Relaxed structures from a DFT study of interstitial As in Y2O3 (Ia-3)

They can include metastable forms and reference structures, such as a clean host or a free molecule. Learned potentials proposed many of the starting structures, and made any amorphous part.

A periodic cell (AsO48Y32, atomic moments summing to 0.6 μB), relaxed in r2SCAN:
81
Lattice="0 0 -10.6087 0 10.6087 0 10.6087 0 0" pbc="T T T"
Y 5.346 0.042 -10.595
Y 7.949 2.376 -10.603
Y 5.27 5.314 -10.58
Y 0.021 5.358 -10.6
Y 2.654 8.354 -10.554
Y 2.684 3.047 -10.542
Y 7.859 7.504 -10.543
As 1.175 0.533 -9.988
O 3.986 1.474 -9.583
O 6.79 3.962 -9.556
O 1.485 6.715 -9.556
O 9.027 9.143 -9.502
O 1.048 3.906 -9.225
O 6.301 6.768 -9.18
O 4.313 9.163 -9.223
O 6.693 1.045 -9.105
O 9.356 1.671 -9.131
O 3.939 4.296 -9.078
O 9.205 6.313 -9.109
O 1.46 9.381 -8.763
Y 5.352 2.678 -8.287
Y 10.57 7.92 -8.209
Y 3.062 0.082 -7.939
Y 8.324 0.054 -7.95
Y 2.314 5.335 -7.949
Y 7.621 5.289 -7.919
Y 0.051 2.618 -7.666
Y 5.319 7.995 -7.592
O 9.256 4.249 -6.796
O 3.949 6.373 -6.787
O 6.701 9.596 -6.777
O 1.413 1.05 -6.708
O 4.279 1.549 -6.662
O 1.043 6.774 -6.657
O 6.376 3.843 -6.65
O 9.554 9.122 -6.61
O 1.53 3.928 -6.36
O 9.148 1.378 -6.289
O 6.817 6.712 -6.322
O 3.85 9.252 -6.332
Y 0.027 0.025 -5.278
Y 5.295 0.035 -5.331
Y 2.652 2.331 -5.28
Y 7.99 3.015 -5.303
Y 0.029 5.246 -5.332
Y 5.318 5.326 -5.291
Y 2.688 7.621 -5.336
Y 7.948 8.318 -5.285
O 6.754 1.44 -4.308
O 9.128 6.662 -4.292
O 1.521 9.219 -4.292
O 3.821 3.963 -4.242
O 1.055 1.5 -3.891
O 9.58 3.823 -3.905
O 1.428 6.294 -3.869
O 4.287 6.833 -3.906
O 6.331 9.152 -3.929
O 3.935 1.056 -3.808
O 6.699 4.294 -3.792
O 9.265 9.575 -3.644
Y 0.062 7.855 -3.131
Y 5.284 2.699 -2.992
Y 7.502 0.084 -2.748
Y 8.299 5.329 -2.657
Y 2.358 10.589 -2.677
Y 3.014 5.336 -2.627
Y 0.021 2.696 -2.291
Y 5.314 7.972 -2.296
O 9.156 1.122 -1.589
O 1.387 4.319 -1.475
O 6.664 6.344 -1.475
O 1.086 8.976 -1.491
O 3.978 9.578 -1.494
O 6.325 1.522 -1.403
O 4.267 3.857 -1.364
O 9.557 6.963 -1.359
O 1.64 1.487 -1.163
O 9.125 3.997 -1.051
O 3.814 6.732 -1.01
O 6.963 9.274 -1.04
Y 9.861 9.887 -0.733

A periodic cell (AsO48Y32, charge -2, atomic moments summing to 0.7 μB), relaxed in r2SCAN:
81
Lattice="0 0 -10.6087 0 10.6087 0 10.6087 0 0" pbc="T T T"
Y 7.901 2.279 -10.591
Y 0.029 5.238 -10.573
Y 7.986 7.552 -10.551
Y 5.267 5.299 -10.516
Y 2.536 8.227 -10.539
Y 10.492 10.586 -10.54
O 6.778 3.88 -9.503
O 1.459 6.63 -9.506
O 9.051 9.183 -9.476
O 3.756 1.331 -9.384
O 4.172 9.079 -9.27
O 6.598 0.984 -9.17
O 9.455 1.483 -9.176
O 1.013 3.769 -9.196
O 6.363 6.779 -9.167
O 3.909 4.189 -9.061
O 9.242 6.281 -9.054
O 1.311 9.511 -9.066
Y 5.278 2.571 -8.268
Y 10.585 7.914 -8.238
Y 7.6 5.247 -7.916
Y 2.288 5.251 -7.932
Y 2.955 10.546 -7.917
Y 8.202 10.597 -7.944
Y 10.552 2.646 -7.606
Y 5.261 7.914 -7.616
O 1.322 1.039 -6.823
O 3.897 6.304 -6.785
O 6.635 9.501 -6.823
O 4.258 1.419 -6.666
O 6.351 3.714 -6.668
O 9.204 4.249 -6.726
O 9.55 9.133 -6.705
O 1.034 6.79 -6.618
O 9.021 1.365 -6.335
O 1.445 3.922 -6.341
O 6.769 6.614 -6.331
O 3.787 9.158 -6.349
Y 2.618 2.28 -5.357
Y 8.011 8.239 -5.394
Y 10.56 0.003 -5.311
Y 5.253 5.148 -5.323
Y 0.009 5.29 -5.26
Y 7.885 2.953 -5.226
Y 2.678 7.631 -5.165
Y 5.224 10.509 -5.24
O 1.349 9.23 -4.353
O 6.68 1.329 -4.229
O 3.743 3.842 -4.231
O 9.102 6.667 -4.223
O 3.757 0.982 -4.018
O 0.922 1.587 -3.954
O 4.366 6.6 -3.954
O 6.509 9.015 -4.042
O 9.537 3.791 -3.901
O 6.675 4.291 -3.791
O 1.383 6.347 -3.759
O 9.227 9.56 -3.835
Y 0.003 7.995 -2.975
Y 5.074 2.451 -2.851
Y 7.616 10.561 -2.657
Y 2.119 0.305 -2.58
Y 8.349 5.221 -2.621
Y 3.028 5.306 -2.599
Y 5.851 7.556 -2.599
Y 10.526 2.667 -2.242
As 3.895 9.094 -2.235
O 9.179 1.01 -1.484
O 1.386 4.24 -1.491
O 3.758 1.326 -1.424
O 6.452 1.442 -1.381
O 4.324 3.947 -1.359
O 6.827 6.105 -1.298
O 9.61 6.75 -1.345
O 0.894 9.187 -1.315
O 6.943 9.068 -1.168
O 9.117 3.889 -0.985
O 3.8 6.64 -0.953
O 1.183 1.459 -0.873
Y 5.117 0.098 -0.139
Y 2.743 2.847 -0.091

A periodic cell (AsO48Y32, charge -2, atomic moments summing to 0.8 μB), relaxed in r2SCAN:
81
Lattice="0 0 -10.6087 0 10.6087 0 10.6087 0 0" pbc="T T T"
Y 0.008 0.003 -10.603
Y 2.702 2.9 -10.575
Y 0.086 5.323 -10.581
Y 2.686 8.371 -10.594
Y 8.056 2.419 -10.501
Y 5.308 5.333 -10.549
Y 8.014 7.548 -10.548
Y 5.691 10.537 -10.207
O 6.822 4.003 -9.49
O 1.546 6.727 -9.538
O 9.138 9.217 -9.494
O 3.934 1.384 -9.439
O 9.641 1.468 -9.177
O 1.076 3.813 -9.198
O 6.377 6.811 -9.158
O 4.318 9.09 -9.178
O 3.933 4.283 -9.052
O 1.408 9.58 -9.114
O 9.3 6.321 -9.04
O 6.83 1.225 -8.894
Y 5.307 2.695 -8.196
Y 0.054 7.969 -8.249
Y 3.018 0.017 -7.921
Y 7.641 5.316 -7.871
Y 2.323 5.358 -7.897
Y 8.333 10.601 -7.876
Y 10.602 2.692 -7.585
Y 5.295 7.917 -7.528
O 1.343 1.067 -6.822
O 6.66 9.534 -6.777
O 9.226 4.263 -6.716
O 3.934 6.318 -6.686
O 9.553 9.117 -6.67
O 4.242 1.484 -6.64
O 6.39 3.798 -6.608
O 1.04 6.81 -6.635
O 3.766 9.192 -6.421
O 9.062 1.409 -6.332
O 1.47 3.985 -6.348
O 6.8 6.656 -6.277
Y 10.506 0.033 -5.333
Y 2.632 2.365 -5.344
Y 0.018 5.334 -5.265
Y 7.96 8.302 -5.285
Y 7.91 2.952 -5.202
Y 5.306 5.216 -5.224
Y 2.762 7.7 -5.081
Y 5.08 10.433 -5.034
O 1.204 9.161 -4.433
O 6.698 1.324 -4.16
O 3.779 3.914 -4.206
O 9.096 6.672 -4.221
O 0.907 1.569 -4.002
O 3.738 1.218 -3.924
O 9.541 3.829 -3.88
O 6.514 9.039 -3.871
O 4.379 6.585 -3.832
O 9.204 9.623 -3.764
O 6.662 4.175 -3.707
O 1.393 6.344 -3.726
O 3.754 9.151 -3.645
Y 10.549 7.949 -2.995
Y 2.046 10.586 -2.912
Y 5.221 2.507 -2.846
Y 3.03 5.281 -2.593
Y 8.281 5.281 -2.609
Y 7.584 0.016 -2.538
Y 5.328 7.94 -2.382
Y 0.004 2.678 -2.262
As 4.214 10.343 -1.591
O 9.267 1.067 -1.452
O 1.418 4.249 -1.433
O 6.711 6.315 -1.418
O 1.034 9.105 -1.41
O 4.267 3.826 -1.291
O 9.592 6.772 -1.341
O 6.56 1.636 -1.19
O 1.414 1.412 -1.026
O 9.178 3.975 -0.991
O 3.829 6.743 -1
O 7.002 9.215 -0.89

A periodic cell (AsO48Y32, charge -3), relaxed in r2SCAN:
81
Lattice="0 0 -10.6087 0 10.6087 0 10.6087 0 0" pbc="T T T"
Y 0.073 5.344 -10.581
Y 5.387 5.273 -10.598
Y 8.081 7.663 -10.567
Y 2.749 2.993 -10.517
Y 0.168 0.112 -10.392
O 4.033 1.367 -9.674
O 6.893 3.913 -9.562
O 1.593 6.652 -9.578
O 9.251 9.3 -9.529
O 4.467 8.946 -9.396
O 6.808 0.896 -9.336
O 6.463 6.776 -9.251
O 1.639 9.372 -9.302
O 9.47 1.71 -9.231
O 1.095 3.886 -9.226
O 3.999 4.287 -9.097
O 9.339 6.41 -9.07
Y 5.546 2.521 -8.215
Y 0.122 8.117 -8.222
Y 3.414 10.469 -8.135
Y 7.65 5.356 -7.951
Y 2.377 5.327 -7.947
Y 8.31 0.182 -7.793
Y 10.499 2.868 -7.659
Y 5.413 7.903 -7.617
As 1.138 0.623 -7.382
O 6.787 9.405 -6.854
O 4.155 1.501 -6.761
O 6.823 1.479 -6.762
O 3.961 6.372 -6.782
O 6.28 4.039 -6.744
O 9.19 4.394 -6.711
O 1.116 6.839 -6.656
O 9.52 9.06 -6.559
O 4.018 9.206 -6.38
O 1.499 3.963 -6.342
O 6.834 6.673 -6.309
O 9.318 1.524 -6.103
Y 5.552 0.17 -5.479
Y 2.664 2.281 -5.363
Y 7.843 2.942 -5.405
Y 0.044 5.32 -5.254
Y 5.313 5.326 -5.301
Y 2.72 7.712 -5.321
Y 7.977 8.25 -5.272
Y 10.535 0.003 -5.137
O 3.814 3.923 -4.277
O 9.173 6.671 -4.207
O 1.546 9.235 -4.197
O 6.885 1.419 -4.083
O 6.409 9.175 -3.95
O 3.995 1.063 -3.881
O 1.119 1.498 -3.886
O 9.649 3.836 -3.88
O 4.292 6.831 -3.935
O 6.686 4.287 -3.799
O 1.446 6.367 -3.783
O 9.254 9.482 -3.707
Y 5.328 2.638 -3.002
Y 0.074 7.962 -2.941
Y 2.386 0.023 -2.654
Y 3.05 5.284 -2.658
Y 8.358 5.277 -2.652
Y 7.699 0.006 -2.629
Y 5.409 7.941 -2.36
Y 0.072 2.673 -2.284
O 4.011 9.517 -1.595
O 9.344 1.047 -1.466
O 1.457 4.281 -1.462
O 6.773 6.346 -1.48
O 6.377 1.486 -1.421
O 4.317 3.79 -1.362
O 1.1 9.173 -1.386
O 9.633 6.809 -1.347
O 3.934 6.616 -1.101
O 6.911 9.19 -1.095
O 1.602 1.41 -1.011
O 9.193 3.953 -1.038
Y 7.986 2.309 -0.062
Y 2.738 8.229 -0.111
Y 5.427 10.573 -0.107

A periodic cell (AsO48Y32, charge -1), relaxed in r2SCAN:
81
Lattice="0 0 -10.6087 0 10.6087 0 10.6087 0 0" pbc="T T T"
Y 2.78 3.002 -10.562
Y 5.367 5.303 -10.581
Y 8.04 7.634 -10.595
Y 0.021 0.118 -10.548
O 4.009 1.39 -9.606
O 6.87 3.942 -9.556
O 9.219 9.253 -9.58
O 1.55 6.752 -9.542
O 6.797 0.941 -9.325
O 9.441 1.768 -9.311
O 1.147 3.913 -9.281
O 4.414 9.053 -9.292
O 6.433 6.804 -9.242
O 4 4.299 -9.106
O 9.32 6.368 -9.091
O 1.614 9.604 -9.061
Y 5.575 2.55 -8.194
Y 0.01 8.001 -8.209
Y 2.399 5.335 -7.96
Y 7.635 5.361 -7.95
Y 3.421 10.565 -8.013
Y 8.306 0.139 -7.848
Y 10.536 2.905 -7.782
As 0.809 0.23 -7.742
Y 5.4 7.919 -7.594
O 9.233 4.348 -6.788
O 3.964 6.37 -6.766
O 6.773 9.414 -6.831
O 6.91 1.469 -6.743
O 4.13 1.56 -6.694
O 6.333 4.02 -6.71
O 1.116 6.805 -6.656
O 9.48 8.956 -6.512
O 1.514 3.874 -6.401
O 9.624 1.445 -6.309
O 6.829 6.671 -6.306
O 3.994 9.244 -6.333
Y 5.595 0.18 -5.438
Y 7.936 2.913 -5.428
Y 0.055 5.298 -5.273
Y 5.346 5.329 -5.29
Y 2.738 7.671 -5.308
Y 2.723 2.366 -5.244
Y 7.94 8.22 -5.227
Y 10.578 10.459 -5.109
O 3.83 3.945 -4.25
O 9.201 6.65 -4.213
O 1.568 9.212 -4.177
O 6.963 1.423 -4.082
O 1.125 1.454 -3.955
O 9.658 3.801 -3.932
O 4.306 6.828 -3.911
O 6.392 9.193 -3.918
O 4.021 1.097 -3.83
O 6.736 4.259 -3.847
O 1.457 6.343 -3.798
O 9.281 9.478 -3.679
Y 5.381 2.66 -2.989
Y 0.091 7.915 -2.919
Y 8.354 5.272 -2.676
Y 2.411 0.024 -2.635
Y 3.072 5.324 -2.629
Y 7.678 10.598 -2.605
Y 0.077 2.68 -2.319
Y 5.382 7.965 -2.33
O 9.323 1.066 -1.502
O 1.466 4.281 -1.495
O 6.747 6.339 -1.507
O 3.985 9.536 -1.53
O 6.362 1.482 -1.42
O 4.343 3.827 -1.37
O 9.622 6.801 -1.36
O 1.099 9.159 -1.312
O 9.211 3.962 -1.073
O 6.872 9.193 -1.06
O 1.584 1.405 -1.032
O 3.871 6.695 -1.029
Y 7.945 2.372 -0.092
Y 5.41 10.601 -0.077
Y 0.087 5.359 -0.02
Y 2.738 8.3 -0.015

A periodic cell (AsO48Y32, charge -2, atomic moments summing to 0.8 μB), relaxed in r2SCAN:
81
Lattice="0 0 -10.6087 0 10.6087 0 10.6087 0 0" pbc="T T T"
Y 5.378 5.287 -10.589
Y 0.079 5.352 -10.6
Y 8.066 7.655 -10.577
Y 0.108 0.118 -10.46
Y 2.762 2.998 -10.538
O 4.027 1.38 -9.646
O 6.883 3.928 -9.558
O 1.576 6.694 -9.565
O 9.241 9.287 -9.549
O 4.455 8.995 -9.351
O 6.802 0.921 -9.328
O 9.453 1.741 -9.263
O 1.109 3.888 -9.245
O 6.451 6.789 -9.248
O 1.645 9.461 -9.217
O 3.995 4.296 -9.105
O 9.332 6.399 -9.078
Y 5.559 2.538 -8.208
Y 0.082 8.074 -8.22
Y 3.438 10.508 -8.084
Y 2.383 5.326 -7.954
Y 7.644 5.361 -7.951
Y 8.312 0.17 -7.807
Y 10.51 2.878 -7.702
As 0.989 0.424 -7.56
Y 5.409 7.905 -7.606
O 9.21 4.374 -6.751
O 3.96 6.368 -6.776
O 6.78 9.408 -6.842
O 4.132 1.526 -6.734
O 6.845 1.475 -6.749
O 6.302 4.033 -6.728
O 1.116 6.817 -6.657
O 9.505 9.017 -6.536
O 1.501 3.906 -6.369
O 4.01 9.22 -6.358
O 6.831 6.671 -6.305
O 9.416 1.51 -6.162
Y 5.572 0.171 -5.456
Y 7.877 2.93 -5.413
Y 2.696 2.319 -5.306
Y 0.047 5.309 -5.262
Y 5.325 5.328 -5.295
Y 2.726 7.69 -5.319
Y 7.962 8.238 -5.252
Y 10.547 10.545 -5.122
O 3.814 3.923 -4.273
O 9.186 6.662 -4.211
O 1.552 9.23 -4.197
O 6.918 1.42 -4.078
O 4.005 1.08 -3.859
O 1.123 1.481 -3.929
O 9.652 3.824 -3.9
O 4.298 6.828 -3.923
O 6.405 9.182 -3.933
O 6.702 4.276 -3.816
O 1.452 6.355 -3.792
O 9.27 9.484 -3.695
Y 5.351 2.648 -2.994
Y 0.084 7.94 -2.932
Y 8.355 5.276 -2.663
Y 2.397 0.021 -2.646
Y 7.693 0 -2.616
Y 3.06 5.301 -2.647
Y 0.074 2.676 -2.301
Y 5.399 7.951 -2.345
O 4.001 9.527 -1.569
O 9.338 1.054 -1.476
O 1.461 4.282 -1.475
O 6.764 6.345 -1.489
O 6.373 1.485 -1.42
O 4.328 3.807 -1.367
O 9.629 6.805 -1.354
O 1.102 9.163 -1.355
O 9.202 3.958 -1.053
O 3.908 6.649 -1.072
O 6.895 9.194 -1.079
O 1.599 1.411 -1.03
Y 7.967 2.34 -0.075
Y 2.744 8.258 -0.072
Y 5.423 10.586 -0.097

A periodic cell (AsO96Y64, charge -3), relaxed in r2SCAN:
161
Lattice="-10.6087 -10.6087 0 -10.6087 0 -10.6087 0 -10.6087 -10.6087" pbc="T T T"
O -12.105 -12.005 -20.195
O -14.844 -14.471 -19.875
O -17.289 -16.952 -19.762
Y -13.656 -15.898 -18.569
Y -12.887 -10.623 -18.575
Y -15.842 -13.331 -18.227
Y -10.598 -7.97 -18.226
O -17.296 -14.856 -17.405
O -14.492 -11.655 -17.43
O -9.29 -9.592 -17.415
O -17.173 -19.689 -17.326
O -15.019 -17.169 -17.335
O -11.628 -12.113 -17.302
O -19.733 -17.298 -16.969
O -12.107 -9.243 -16.968
O -14.408 -14.486 -16.937
Y -13.45 -18.294 -16.017
Y -21.201 -15.922 -15.933
Y -15.939 -15.862 -15.877
Y -10.633 -15.916 -15.866
Y -18.573 -13.559 -15.934
Y -13.226 -12.915 -15.913
Y -15.864 -10.643 -15.913
Y -10.601 -10.614 -15.916
Y -7.981 -8.291 -15.893
O -9.1 -11.979 -14.884
O -14.381 -9.259 -14.895
O -17.431 -17.267 -14.842
O -12.101 -14.514 -14.833
O -14.421 -19.799 -14.676
O -11.635 -6.837 -14.554
O -11.639 -17.371 -14.49
O -16.995 -14.366 -14.511
O -14.83 -12.123 -14.532
O -9.584 -9.138 -14.524
O -14.577 -16.926 -14.4
O -19.836 -14.899 -14.431
O -9.211 -14.85 -14.402
O -11.964 -11.652 -14.428
O -6.672 -9.52 -14.441
Y -15.928 -18.559 -13.563
Y -10.587 -13.237 -13.58
Y -12.914 -15.927 -13.254
Y -8.276 -10.601 -13.267
Y -2.995 -10.621 -13.266
Y -12.91 -5.344 -13.286
Y -18.224 -15.908 -13.245
Y -13.562 -10.623 -13.248
Y -5.271 -13.29 -12.991
Y -10.591 -18.545 -12.932
Y -15.883 -13.274 -12.911
Y -10.602 -7.988 -12.9
O -17.299 -11.696 -12.154
O -6.633 -11.684 -12.18
O -11.96 -20.173 -12.119
O -9.208 -16.956 -12.098
O -14.516 -14.87 -12.072
O -11.944 -9.594 -12.073
O -14.9 -9.163 -12.089
O -9.219 -6.358 -12.097
O -11.63 -14.41 -11.965
O -20.181 -12.121 -11.986
O -9.544 -12.062 -12.016
O -11.65 -3.836 -12
O -4.23 -9.102 -11.949
O -6.352 -6.785 -11.944
O -6.744 -14.616 -11.743
O -14.395 -12.005 -11.669
O -3.766 -12.035 -11.701
O -12.089 -6.686 -11.688
O -12.08 -17.29 -11.63
O -17.384 -14.543 -11.631
O -9.07 -9.206 -11.645
Y -7.918 -13.001 -10.718
Y -15.933 -10.624 -10.654
Y -5.212 -10.649 -10.701
Y -13.309 -8.322 -10.675
Y -7.924 -18.241 -10.591
Y -15.886 -15.905 -10.599
Y -10.584 -15.896 -10.579
Y -13.191 -13.545 -10.56
Y -18.564 -12.924 -10.622
Y -2.612 -8.308 -10.619
Y -7.945 -7.625 -10.551
Y -15.902 -5.372 -10.627
Y -10.603 -5.307 -10.634
Y -13.252 -3.033 -10.632
Y -10.489 -10.512 -10.391
O -6.63 -9.239 -9.691
O -9.061 -14.6 -9.587
O -17.397 -9.265 -9.576
O -14.404 -6.719 -9.569
O -3.77 -6.686 -9.574
O -9.109 -3.919 -9.574
O -12.008 -11.925 -9.527
O -6.156 -12.264 -9.387
O -16.975 -12.128 -9.261
O -9.007 -11.854 -9.287
O -14.521 -9.678 -9.339
O -9.563 -17.438 -9.231
O -14.831 -14.422 -9.236
O -1.018 -9.133 -9.241
O -11.814 -8.938 -9.235
O -9.574 -6.719 -9.245
O -11.937 -14.819 -9.071
O -3.877 -9.6 -9.128
O -6.661 -6.358 -9.075
O -11.974 -4.278 -9.132
O -9.25 -1.057 -9.133
Y -5.246 -7.965 -8.341
Y -10.608 -2.67 -8.313
Y -10.536 -13.124 -8.23
Y -15.788 -8.09 -8.196
Y -7.188 -10.757 -8.127
Y -8.267 -15.929 -7.973
Y -18.253 -10.613 -7.962
Y -2.959 -5.291 -7.966
Y -8.312 -5.304 -7.944
Y -13.017 -10.434 -7.797
Y -10.801 -7.75 -7.672
Y -5.32 -2.672 -7.634
As -9.425 -9.928 -7.335
O -14.535 -11.837 -6.841
O -14.498 -9.142 -6.753
O -1.367 -6.363 -6.811
O -6.696 -4.28 -6.801
O -9.547 -14.423 -6.676
O -6.234 -9.164 -6.725
O -4.232 -6.828 -6.711
O -12.098 -6.221 -6.714
O -9.56 -3.797 -6.683
O -11.763 -12.148 -6.579
O -6.648 -12.063 -6.36
O -6.789 -1.365 -6.388
O -9.15 -6.658 -6.339
O -3.826 -4.012 -6.348
O -11.98 -9.109 -6.137
Y -15.764 -10.439 -5.477
Y -7.963 -8.348 -5.39
Y -5.316 -5.353 -5.352
Y -13.316 -12.993 -5.302
Y -2.639 -7.631 -5.324
Y -7.936 -2.974 -5.318
Y -10.752 -10.618 -5.162
O -6.807 -6.73 -4.317
O -1.487 -3.986 -4.267
O -9.128 -12.013 -4.206
O -6.325 -3.851 -3.975
O -4.276 -1.454 -3.968
O -6.674 -9.612 -3.869
O -9.519 -9.111 -3.922
O -3.928 -6.378 -3.838
O -12.031 -11.76 -3.717
Y -5.31 -8 -3.057
Y -10.601 -13.305 -2.992
Y -8.293 -10.619 -2.673
Y -7.598 -5.351 -2.691
O -3.9 -4.291 -1.525
O -6.333 -6.858 -1.419
O -9.096 -9.251 -1.043
Y -10.598 -10.619 -0.024

A periodic cell (AsO96Y64, charge -1), relaxed in r2SCAN:
161
Lattice="-10.6087 -10.6087 0 -10.6087 0 -10.6087 0 -10.6087 -10.6087" pbc="T T T"
Y -15.93 -15.944 -21.187
O -12.094 -12.008 -20.181
O -14.859 -14.43 -19.845
O -17.29 -16.958 -19.722
Y -13.647 -15.89 -18.569
Y -12.884 -10.621 -18.563
Y -15.85 -13.31 -18.191
Y -10.59 -7.967 -18.214
O -17.287 -14.852 -17.397
O -14.509 -11.636 -17.403
O -9.264 -9.59 -17.402
O -17.102 -19.705 -17.31
O -14.946 -17.204 -17.324
O -11.623 -12.117 -17.289
O -19.723 -17.297 -16.952
O -14.394 -14.486 -16.937
O -12.093 -9.245 -16.947
Y -13.346 -18.326 -16.037
Y -15.899 -15.894 -15.888
Y -10.611 -15.938 -15.885
Y -18.561 -13.605 -15.92
Y -13.215 -12.919 -15.903
Y -15.862 -10.634 -15.866
Y -10.587 -10.615 -15.9
Y -7.947 -8.302 -15.898
Y -10.601 -5.321 -15.915
O -17.387 -17.285 -14.857
O -12.069 -14.538 -14.857
O -14.399 -9.247 -14.88
O -9.094 -11.992 -14.84
O -14.332 -19.816 -14.686
O -11.607 -17.416 -14.529
O -16.972 -14.399 -14.521
O -14.842 -12.123 -14.532
O -9.557 -9.129 -14.52
O -11.651 -6.827 -14.545
O -14.511 -16.967 -14.45
O -19.826 -14.907 -14.421
O -9.214 -14.873 -14.411
O -11.961 -11.668 -14.407
O -6.64 -9.538 -14.427
Y -15.878 -18.572 -13.589
Y -10.582 -13.256 -13.57
Y -12.89 -15.951 -13.28
Y -18.199 -15.929 -13.262
Y -13.588 -10.635 -13.254
Y -8.263 -10.594 -13.26
Y -12.942 -5.332 -13.266
Y -2.989 -10.629 -13.225
Y -10.586 -18.57 -12.931
Y -15.89 -13.293 -12.914
Y -5.301 -13.259 -12.942
Y -10.599 -7.955 -12.92
O -11.95 -20.18 -12.101
O -9.211 -16.964 -12.087
O -14.506 -14.9 -12.108
O -17.299 -11.71 -12.149
O -6.664 -11.658 -12.101
O -11.978 -9.568 -12.119
O -14.926 -9.174 -12.084
O -9.209 -6.354 -12.118
O -11.631 -14.433 -11.975
O -20.175 -12.133 -11.982
O -6.328 -6.807 -11.975
O -11.667 -3.831 -11.985
O -9.56 -12.069 -11.931
O -4.223 -9.102 -11.937
O -6.813 -14.537 -11.655
O -14.405 -12.022 -11.676
O -3.797 -12.021 -11.654
O -12.092 -6.671 -11.692
O -12.065 -17.303 -11.645
O -17.385 -14.559 -11.641
O -9.105 -9.22 -11.64
Y -5.226 -10.613 -10.664
Y -13.365 -8.271 -10.706
Y -10.597 -5.295 -10.652
Y -7.911 -18.241 -10.568
Y -15.88 -15.914 -10.62
Y -10.583 -15.904 -10.589
Y -13.227 -13.589 -10.595
Y -18.558 -12.94 -10.612
Y -7.929 -12.931 -10.623
Y -21.195 -10.628 -10.615
Y -15.935 -10.639 -10.642
Y -10.657 -10.506 -10.558
Y -2.599 -8.304 -10.601
Y -7.93 -7.624 -10.609
Y -13.26 -3.021 -10.613
O -12.046 -11.974 -9.573
O -17.386 -9.264 -9.561
O -6.676 -9.224 -9.626
O -14.425 -6.689 -9.569
O -3.774 -6.69 -9.565
O -9.105 -3.931 -9.57
O -9.116 -14.495 -9.537
O -6.215 -12.164 -9.281
O -16.973 -12.139 -9.255
O -14.516 -9.679 -9.339
O -11.856 -8.88 -9.317
O -9.53 -6.734 -9.293
O -9.555 -17.409 -9.223
O -14.842 -14.441 -9.239
O -1.009 -9.135 -9.227
O -11.965 -14.855 -9.081
O -9.03 -11.616 -9.054
O -3.894 -9.584 -9.101
O -6.652 -6.349 -9.11
O -11.969 -4.284 -9.133
O -9.237 -1.065 -9.119
Y -5.249 -7.933 -8.329
Y -10.598 -2.678 -8.302
Y -10.658 -13.228 -8.207
Y -15.746 -8.103 -8.18
Y -8.274 -15.924 -7.952
Y -7.201 -10.666 -8.017
Y -8.287 -5.308 -7.967
Y -2.975 -5.309 -7.954
Y -18.231 -10.619 -7.948
Y -13.003 -10.484 -7.854
Y -10.771 -7.733 -7.794
As -9.823 -10.386 -7.747
Y -5.326 -2.681 -7.633
O -14.535 -11.848 -6.843
O -1.37 -6.363 -6.799
O -12.043 -6.272 -6.786
O -6.699 -4.297 -6.781
O -9.563 -14.428 -6.667
O -14.359 -9.162 -6.744
O -6.361 -9.105 -6.676
O -4.251 -6.835 -6.684
O -9.547 -3.838 -6.678
O -11.821 -12.27 -6.53
O -9.147 -6.778 -6.415
O -6.778 -1.376 -6.371
O -6.692 -12.02 -6.322
O -11.665 -9.171 -6.305
O -3.847 -4.029 -6.335
Y -15.718 -10.452 -5.473
Y -13.371 -13.033 -5.254
Y -7.946 -8.29 -5.281
Y -2.638 -7.631 -5.309
Y -5.324 -5.346 -5.321
Y -7.927 -2.977 -5.305
Y -10.724 -10.782 -5.135
O -6.853 -6.718 -4.272
O -9.119 -12.04 -4.215
O -1.496 -3.992 -4.237
O -9.538 -9.175 -3.978
O -6.331 -3.847 -3.93
O -4.29 -1.447 -3.923
O -6.681 -9.582 -3.828
O -3.946 -6.377 -3.817
O -12.018 -11.764 -3.699
Y -10.599 -13.343 -2.962
Y -5.314 -7.978 -3.01
Y -8.289 -10.641 -2.65
Y -7.612 -5.311 -2.636
O -3.939 -4.273 -1.502
O -6.332 -6.808 -1.388
O -9.083 -9.25 -1.057
